Orthorhombic Pb3C2Ge from first principles

Pb3C2Ge was derived from Si3C2Ge (C2221; itself made from SiC by substitution) by replacing Si by Pb.

Method
The geometry is from PBE (GPAW, 550 eV cutoff) under symmetry constraints. Values from the machine-learned potential MACE-MPA-0 follow a separate relaxation.

Computing times, on virtual CPUs of a shared server
Method | k-points | One run
PBE (GPAW) | 6×6×6 | 3.5 min on 8 CPUs
MACE-MPA-0 | n/a | under 1 s on 1 CPU
One run is the wall time to compute the 12-atom cell from scratch, at fixed geometry with those k-points, plus any analysis of its bands, orbitals and charges, which differs between methods.

The density of states is a broadened average over interpolated bands, and can be 20% or more from the value at the Fermi level itself. The formation energy's elemental references include diamond-cubic C.

Structure
The crystal is orthorhombic (C2221). Its primitive cell in fractional coordinates:
a, b, c = 8.9, 8.9, 5.716 Å; α, β, γ = 90°, 90°, 142.16°
C 0.2544 0.7456 0.25
C 0.7456 0.2544 0.75
C 0.5871 0.4129 0.25
C 0.4129 0.5871 0.75
Pb 0.6994 0.6994 0.5
Pb 0.3006 0.3006 0
Pb 0.0928 0.443 0.5339
Pb 0.557 0.9072 0.9661
Pb 0.443 0.0928 0.4661
Pb 0.9072 0.557 0.0339
Ge 0.0877 0.9123 0.75
Ge 0.9123 0.0877 0.25

Properties
Formation energy (eV/atom): PBE gives 1.120, MACE-MPA-0 gives 1.093
Volume per atom (Å³): PBE gives 23.15, MACE-MPA-0 gives 22.72
Bulk modulus (GPa): MACE-MPA-0 gives 58
Density of states within 0.4 eV of E_F (states/eV per atom): PBE gives 0.17

It has no band gap in PBE.

Stability
At 0 K, MACE-MPA-0 finds no imaginary vibration in a supercell of 24 atoms. In PBE it is unstable against its elements.